Crystal record: Cd3HgZnTe5 (Cm)

The starting structure is that of CdTe (F-43m), with 1/5 of the Cd replaced by Zn and 1/5 of the Cd replaced by Hg in one ordered arrangement.

How was it computed?
We optimised the atoms and lattice with plane-wave PBEsol in our DFT code, keeping the symmetry. We then ran the hybrid HSE06@PBE (GPAW) on the result. For comparison we relaxed it with the machine-learned potential PET-OMAD-S+D3(BJ).

Computing times, on virtual CPUs of a shared Intel Xeon (Granite Rapids) server
Method | k-points | One run
PBEsol (our DFT code) | 6×6×6 | 2.6 min on 6 CPUs
r2SCAN (our DFT code) | 6×6×6 | 3.5 min on 2 CPUs
HSE06@PBE (GPAW) | 3×3×3 | not given
PET-OMAD-S+D3(BJ) | n/a | under 1 s on 1 CPU
One run is the wall time to compute the 10-atom cell from scratch, at fixed geometry with those k-points, plus any analysis of its bands, orbitals and charges, which differs between methods.

Spin-orbit coupling is left out of the properties listed below, though the crystal holds Hg and Te.

What does the calculation predict?
Band gap (eV): PBEsol gives 0.39, HSE06@PBE gives 1.22
Formation energy (eV/atom): PBEsol gives −0.332, PET-OMAD-S+D3(BJ) gives −0.229
Volume per atom (Å³): PBEsol gives 32.86, PET-OMAD-S+D3(BJ) gives 31.73
Bulk modulus (GPa): PET-OMAD-S+D3(BJ) gives 47

In PBEsol the gap is direct; the valence edge is mainly Te p; the conduction edge is mainly Cd s and Te s.

What is known of its stability?
At 0 K, PET-OMAD-S+D3(BJ) finds no imaginary vibration in a supercell of 80 atoms.

Where are the atoms?
The crystal is monoclinic (Cm). Its primitive cell in extended XYZ format, in Å:
10
Lattice="0 -4.528 0 -7.5036 2.264 -0.0049 -2.0528 2.264 -9.6739" pbc="T T T"
Zn -2.749 0 -5.806
Cd -2.052 -2.264 -9.578
Cd -6.101 2.264 -7.716
Cd -3.401 -2.264 -2.019
Te -3.359 -2.264 -7.089
Te -0.668 -2.264 -1.411
Te -7.654 2.264 -5.372
Te -6.776 0 -9.219
Te -4.071 0 -3.53
Hg -6.863 0 -3.906